Ta2RuN3 (P-6)

Ta2RuN3 was derived from Ta2NbN3 (P-6; itself made from TaN by substitution) by replacing Nb by Ru.

Method
Structure relaxed by PBEsol in the program Quantum ESPRESSO. Relaxed separately: the machine-learned potential PET-OMat-S, r2SCAN (VASP) and revPBE (VASP).

Computing times, on virtual CPUs of a shared server
Method | k-points | One run
PBEsol (Quantum ESPRESSO) | 8×8×12 | 96 s on 2 CPUs
revPBE (VASP) | 8×8×12 | not given
r2SCAN (VASP) | 8×8×12 | not given
PET-OMat-S | n/a | under 1 s on 1 CPU
One run is the wall time to compute the 6-atom cell from scratch, at fixed geometry with those k-points, plus any analysis of its bands, orbitals and charges, which differs between methods.

A machine-learned potential finds that this structure, once disturbed, distorts and gains at least 106 meV per atom. The density of states is a broadened average over interpolated bands, and can be 20% or more from the value at the Fermi level itself.

Structure
The crystal is hexagonal (P-6). Its primitive cell in extended XYZ format, in Å:
6
Lattice="2.553 4.4219 0 2.553 -4.4219 0 0 0 -2.9401" pbc="T T T"
N 1.989 -2.916 0
N 1.586 -0.265 0
N 4.084 -1.241 0
Ru 0 0 -1.47
Ta 2.553 1.474 0
Ta 2.553 -1.474 -1.47

Properties
Method | Formation energy (eV/atom) | Volume per atom (Å³) | Density of states at E_F (states/eV per atom)
PBEsol | −0.550 | 11.06 | 0.63
PET-OMat-S | −0.409 | 11.52 | n/a
r2SCAN | −0.539 | 11.34 | 0.63
revPBE | −0.256 | 11.62 | 0.70

It has no band gap in PBEsol, and the states at the Fermi level are mainly Ru d and Ta d.

Stability
At 0 K, PET-OMat-S finds it unstable, with imaginary vibration at the zone centre (down to 128i cm⁻¹).